Tetragonal PbMg4S5 from first principles

PbMg4S5 was derived from PbSn4Se5 (I4/mmm; itself made from PbSn4Te5 by substitution) by replacing Se by S, then replacing Sn by Mg.

Method
We optimised the atoms and lattice with plane-wave PBEsol in VASP, keeping the symmetry. For comparison we relaxed it with the machine-learned potential PET-MAD-S 1.6.

Computing times, on virtual CPUs of a shared server
Method | k-points | One run
PBEsol (VASP) | 7×7×7 | 3.3 min on 1 CPU
PET-MAD-S 1.6 | n/a | under 1 s on 1 CPU
One run is the wall time to compute the 10-atom cell from scratch, at fixed geometry with those k-points, plus any analysis of its bands, orbitals and charges, which differs between methods.

A machine-learned potential finds that this structure, once disturbed, distorts and gains at least 9 meV per atom. Spin-orbit coupling is left out of the properties listed below, though the crystal holds Pb. The formation energy's elemental references include the S8 molecule. In PBEsol, the conduction edge lies off the points of symmetry and was only roughly located, which at times puts the electron mass 10% or more off.

Properties
Property | PBEsol | PET-MAD-S 1.6
Band gap (eV) | 0.48 | n/a
Formation energy (eV/atom) | −1.204 | −1.405
Volume per atom (Å³) | 19.46 | 19.89
Bulk modulus (GPa) | n/a | 72
Harmonic-mean electron mass (m_e) | 0.474 | n/a
Harmonic-mean hole mass (m_e) | 0.10 | n/a

In PBEsol the gap is indirect; the valence edge is mainly S p and Pb s; the conduction edge is mainly Mg s. Local-orbital LDA in the program CP2K disagrees on the band gap, giving 0.12 eV.

Stability
At 0 K, PET-MAD-S 1.6 finds it unstable, with imaginary vibration in a supercell of 40 atoms (down to 61i cm⁻¹).

Structure
The crystal is tetragonal (I4/mmm). Its primitive cell in POSCAR format:
PbMg4S5
1.0
-2.7125 0 2.7125
-2.7125 0 -2.7125
0 -13.226 2.7125
S Mg Pb
5 4 1
Direct
0.1078 0.8922 0.7845
0.5 0.5 0
0.8922 0.1078 0.2155
0.2984 0.7016 0.4032
0.7016 0.2984 0.5968
0.3948 0.6052 0.2104
0.7969 0.2031 0.4062
0.2031 0.7969 0.5938
0.6052 0.3948 0.7896
0 0 0

Mg has 6 S at 2.52 to 2.78 Å; Pb has 6 S at 2.71 to 2.85 Å.